Relaxed structures: Ga2O3

The amount of Zr in Ga2O3 was varied, by putting it in place of one Ga atom in cells of 20 and 10 atoms. In each cell the atoms and the lattice relaxed.

Zr substituting for Ga in Ga2O3 (R-3c), 12.5% Zr, relaxed in r2SCAN (VASP):
20
Lattice="-5.109 0 0 2.5545 4.4245 0 2.5545 1.4748 -9.1769" pbc="T T T"
Ga 2.555 4.425 -9.002
O -0.692 1.587 -8.077
O 1.527 3.032 -8.077
O -0.834 4.231 -8.077
Zr -2.555 1.475 -7.248
Ga 0 2.95 -6.44
O 0.987 1.461 -5.693
O -1.783 2.839 -5.693
O 0.796 4.549 -5.693
Ga 2.555 4.425 -4.825
Ga -2.555 1.475 -4.189
O -0.771 1.341 -3.432
O 1.779 3.086 -3.432
O -1.008 4.422 -3.432
Ga 0 2.95 -2.628
Ga 2.555 4.425 -1.989
O 0.778 1.6 -1.167
O -1.558 2.951 -1.167
O 0.78 4.298 -1.167
Ga -2.555 1.475 -0.341

Zr substituting for Ga in Ga2O3 (R-3c), 12.5% Zr, relaxed in PBEsol (VASP):
20
Lattice="-5.1124 0 0 2.5562 4.4274 0 2.5562 1.4758 -9.173" pbc="T T T"
Ga 2.556 4.427 -8.994
O -0.703 1.589 -8.072
O 1.532 3.024 -8.072
O -0.829 4.242 -8.072
Zr -2.556 1.476 -7.241
Ga 0 2.952 -6.431
O 0.993 1.46 -5.695
O -1.788 2.838 -5.695
O 0.795 4.557 -5.695
Ga 2.556 4.427 -4.828
Ga -2.556 1.476 -4.178
O -0.77 1.34 -3.432
O 1.781 3.09 -3.432
O -1.011 4.425 -3.432
Ga 0 2.952 -2.635
Ga 2.556 4.427 -1.98
O 0.78 1.605 -1.168
O -1.556 2.95 -1.168
O 0.776 4.3 -1.168
Ga -2.556 1.476 -0.344

Zr substituting for Ga in Ga2O3 (R-3c), 25% Zr, relaxed in r2SCAN (VASP):
10
Lattice="-5.1684 0 0 -2.5842 4.476 0 2.5842 -1.492 -4.8692" pbc="T T T"
Ga -2.584 1.492 -4.677
O -3.514 0.007 -3.825
O -0.834 1.429 -3.825
O -3.405 3.039 -3.825
Zr -5.168 2.984 -2.825
Ga 0 0 -1.67
O -1.915 -0.087 -1.179
O -4.287 1.702 -1.179
O -1.551 2.861 -1.179
Ga -2.584 1.492 -0.162

Zr substituting for Ga in Ga2O3 (R-3c), 25% Zr, relaxed in PBEsol (VASP):
10
Lattice="-5.1822 0 0 -2.5911 4.4879 0 2.5911 -1.496 -4.8032" pbc="T T T"
Ga -2.591 1.496 -4.593
O -3.54 0.015 -3.746
O -0.834 1.415 -3.746
O -3.4 3.058 -3.746
Zr -5.182 2.992 -2.787
Ga 0 0 -1.693
O -1.916 -0.092 -1.174
O -4.304 1.706 -1.174
O -1.553 2.874 -1.174
Ga -2.591 1.496 -0.183
